Relaxed structures: Au5BiS4

In Au5BiS4, one S atom in 12 (2-fold site) was replaced by P or As. All runs used one cell of 30 atoms, in which the atoms and the lattice relaxed.

Au5BiS4 (P-1), relaxed in r2SCAN+D3(BJ):
{"group": "P-1", "cell": {"a": 4.19, "b": 7.188, "c": 7.679, "alpha": 105.65, "beta": 90.97, "gamma": 93.13}, "sites": [["Au", "1b", 0, 0, 0.5], ["Au", "2i", 0.1773, 0.4751, 0.8078], ["Au", "2i", 0.4628, 0.7116, 0.5002], ["Bi", "1a", 0, 0, 0], ["S", "2i", 0.183, 0.7879, 0.2408], ["S", "2i", 0.4762, 0.7565, 0.8124]]}

Au5BiS4 (P-1), relaxed in HSE06:
{"group": "P-1", "cell": {"a": 4.388, "b": 7.636, "c": 7.699, "alpha": 108.71, "beta": 97.62, "gamma": 91.43}, "sites": [["Au", "1c", 0, 0.5, 0], ["Au", "2i", 0.2221, 0.7933, 0.4831], ["Au", "2i", 0.4075, 0.4886, 0.7457], ["Bi", "1a", 0, 0, 0], ["S", "2i", 0.116, 0.2278, 0.7803], ["S", "2i", 0.4534, 0.8012, 0.7725]]}

P substituting for S (2-fold site) in Au5BiS4 (P-1), 1 in 12, relaxed in r2SCAN:
30
Lattice="-1.1761 4.996 7.2096 -4.1882 -7.7028 -0.0208 7.5717 -2.6285 7.2361" pbc="T T T"
S -0.743 -2.305 1.554
S -2.111 -6.734 1.665
Au -1.917 -4.42 1.811
Au 0.438 -2.919 3.444
Au -1.343 -7.462 3.712
Au -1.595 0.208 3.752
Au 1.03 -5.938 5.391
P -3.146 -3.76 5.43
Au 0.945 1.653 5.359
S 1.172 -3.623 5.509
S -0.148 -8.04 5.608
S -0.387 -0.455 5.614
Bi -5.223 -2.812 6.974
Bi -1.152 -2.794 7.02
Au 3.339 -6.466 7.249
Au -1.098 1.143 7.187
Au 3.189 1.18 7.219
Bi 3.173 -2.509 7.452
S 2.529 -4.892 8.776
S 2.348 2.703 8.817
S 1.011 -1.706 9.012
S 5.258 -1.593 8.969
Au 1.264 -6.979 9.061
Au 1.204 0.599 9.083
Au 3.791 -5.52 10.657
Au 3.58 2.149 10.699
Au 1.825 -2.411 11.04
Au 4.194 -0.899 12.611
S 4.313 1.412 12.754
S 2.996 -3.028 12.929

P substituting for S (2-fold site) in Au5BiS4 (P-1), 1 in 12, relaxed in PBEsol:
30
Lattice="-1.0937 4.8916 7.0928 -4.1657 -7.7174 0.057 7.203 -2.5278 7.1136" pbc="T T T"
S -0.951 -2.235 1.494
S -2.112 -6.72 1.748
Au -1.978 -4.407 1.892
Au 0.225 -2.842 3.379
Au -1.322 -7.522 3.75
Au -1.414 0.11 3.755
Au 0.907 1.585 5.224
Au 0.901 -5.935 5.317
P -3.147 -3.845 5.332
S 1.066 -3.628 5.365
S -0.153 -8.07 5.661
S -0.278 -0.54 5.656
Bi -5.152 -2.937 6.981
Bi -1.171 -2.883 6.952
Au -1.109 1.089 7.116
Au 3.053 1.18 7.097
Au 3.062 -6.418 7.176
Bi 2.998 -2.462 7.321
S 2.137 -4.808 8.587
S 2.099 2.713 8.599
S 5.075 -1.532 8.881
Au 1.035 -6.936 9.039
S 0.88 -1.717 8.97
Au 1.075 0.578 8.974
Au 3.34 -5.424 10.497
Au 3.287 2.189 10.505
Au 1.778 -2.502 10.93
Au 3.943 -0.935 12.38
S 4.025 1.373 12.52
S 2.908 -3.115 12.84

P substituting for S (2-fold site) in Au5BiS4 (P-1), 1 in 12, relaxed in r2SCAN+D3(BJ):
30
Lattice="-0.8868 5.3546 7.1702 -3.968 -7.6542 -0.5696 7.633 -2.3459 7.1839" pbc="T T T"
S -1.988 -6.818 1.241
S -0.861 -2.337 1.298
Au -2.043 -4.526 1.694
Au -0.909 -7.425 3.195
Au 0.446 -2.585 3.17
Au -1.171 0.289 3.591
Au -2.545 -5.511 4.506
Au 1.515 -5.461 4.779
P -2.692 -3.263 4.872
S 0.394 -7.626 5.084
S 1.529 -3.162 5.13
S 0.1 -0.032 5.491
Bi -4.77 -2.399 6.44
Au -0.585 -6.155 6.609
Bi -0.781 -2.403 6.592
Au 3.581 -6.144 6.828
Au -0.796 1.501 6.983
Bi 3.367 -2.208 7.182
S 2.609 -4.606 8.261
S 2.396 2.967 8.707
S 1.204 -1.491 8.772
S 5.489 -1.389 8.798
Au 1.31 0.808 9.037
Au 5.339 0.876 9.306
Au 3.982 -4.832 10.138
Au 3.707 2.774 10.593
Au 2.395 -2.036 10.675
Au 4.88 -0.118 12.064
S 3.676 -2.313 12.56
S 4.668 2.138 12.595

As substituting for S (2-fold site) in Au5BiS4 (P-1), 1 in 12, relaxed in r2SCAN:
30
Lattice="-1.1632 5.0012 7.2052 -4.2266 -7.731 -0.0209 7.6041 -2.6181 7.2414" pbc="T T T"
S -2.096 -6.73 1.646
S -0.746 -2.298 1.552
Au -1.96 -4.407 1.808
Au 0.438 -2.914 3.438
Au -1.344 -7.463 3.698
Au -1.64 0.176 3.767
Au 1.019 -5.937 5.378
As -3.135 -3.797 5.417
Au 0.945 1.532 5.37
S 1.202 -3.622 5.491
S -0.152 -8.042 5.598
S -0.442 -0.498 5.635
Bi -5.259 -2.807 7.029
Bi -1.073 -2.821 7.069
Au -1.006 -6.533 7.198
Au 3.307 -6.471 7.239
Au -1.11 1.132 7.198
Bi 3.224 -2.507 7.425
S 2.462 -4.875 8.721
S 2.386 2.702 8.843
S 1.051 -1.694 9.001
S 5.278 -1.588 8.989
Au 1.249 -7 9.064
Au 1.231 0.608 9.083
Au 3.745 -5.496 10.575
Au 3.613 2.138 10.727
Au 1.847 -2.416 11.034
Au 4.202 -0.896 12.64
S 4.36 1.415 12.783
S 3.008 -3.03 12.931

As substituting for S (2-fold site) in Au5BiS4 (P-1), 1 in 12, relaxed in PBEsol:
30
Lattice="-1.0685 4.8934 7.0873 -4.1949 -7.7465 0.0554 7.2009 -2.5053 7.1187" pbc="T T T"
S -0.992 -2.221 1.489
S -2.078 -6.719 1.726
Au -2.048 -4.397 1.917
Au 0.19 -2.832 3.369
Au -1.317 -7.53 3.737
Au -1.445 0.067 3.771
Au 0.897 1.474 5.232
Au 0.882 -5.927 5.289
As -3.086 -3.875 5.281
S 1.11 -3.62 5.319
S -0.156 -8.064 5.659
S -0.334 -0.579 5.692
Bi -5.123 -2.954 7.032
Bi -1.046 -2.94 7.006
Au -1.135 1.077 7.137
Au -1.129 -6.539 7.154
Au 3.007 -6.414 7.168
Bi 3.06 -2.459 7.302
S 2.027 -4.776 8.508
S 2.098 2.715 8.621
S 5.093 -1.511 8.902
S 0.923 -1.71 8.964
Au 1.081 0.584 8.977
Au 1.008 -6.941 9.053
Au 3.242 -5.346 10.416
Au 3.29 2.192 10.527
Au 1.8 -2.533 10.925
Au 3.93 -0.921 12.399
S 4.076 1.387 12.531
S 2.912 -3.113 12.855
